Crystal record: Y4HfN5 (I4/m)

The starting structure is a calculated one from the Alexandria database (agm006088996).

How was it computed?
Structure relaxed by r2SCAN in our DFT code. Relaxed separately: PBEsol (our DFT code) and the machine-learned potential PET-OMAD-S.

Computing times, on virtual CPUs of a shared AMD EPYC server
Method | k-points | One run
r2SCAN (our DFT code) | 8×8×8 | 90 s on 2 CPUs
r2SCAN (GPAW) | 8×8×8 | not given
PBEsol (our DFT code) | 8×8×8 | 54 s on 1 CPU
r2SCAN+SOC (our DFT code) | 8×8×8 | 4.3 min on 2 CPUs
HSE06 (our DFT code) | 8×8×8 | 2.7 min on 8 CPUs
HSE12s (our DFT code) | 8×8×8 | 2.9 min on 8 CPUs
PET-OMAD-S | n/a | under 1 s on 1 CPU
One run is the wall time to compute the 10-atom cell from scratch, at fixed geometry with those k-points, plus any analysis of its bands, orbitals and charges, which differs between methods.

The density of states is a broadened average over interpolated bands, and can be 20% or more from the value at the Fermi level itself.

Where are the atoms?
{"space_group": "I4/m (No. 87)", "abc_angstrom": [7.6, 7.6, 4.808], "angles": [90, 90, 90], "sites": [["N", "2a", 0, 0, 0], ["N", "8h", 0.4057, 0.2162, 0], ["Y", "8h", 0.1004, 0.2992, 0], ["Hf", "2b", 0, 0, 0.5]]}

What does the calculation predict?
Property | r2SCAN | PBEsol | PET-OMAD-S
Formation energy (eV/atom) | −1.982 | −1.885 | −1.923
Volume per atom (Å³) | 13.88 | 13.57 | 13.53
Bulk modulus (GPa) | n/a | 191 | 200
Density of states at E_F (states/eV per atom) | 0.14 | 0.14 | n/a
Shear modulus (GPa) | n/a | 143 | 140
Debye temperature from elasticity (K) | n/a | 605 | 600
Highest phonon at Γ (cm⁻¹) | n/a | 505 | 518

It has no band gap in r2SCAN, and the states at the Fermi level are mainly Y d. It has none in HSE06 or HSE12s either.

What is known of its stability?
At 0 K, PBEsol finds no imaginary vibration at the zone centre.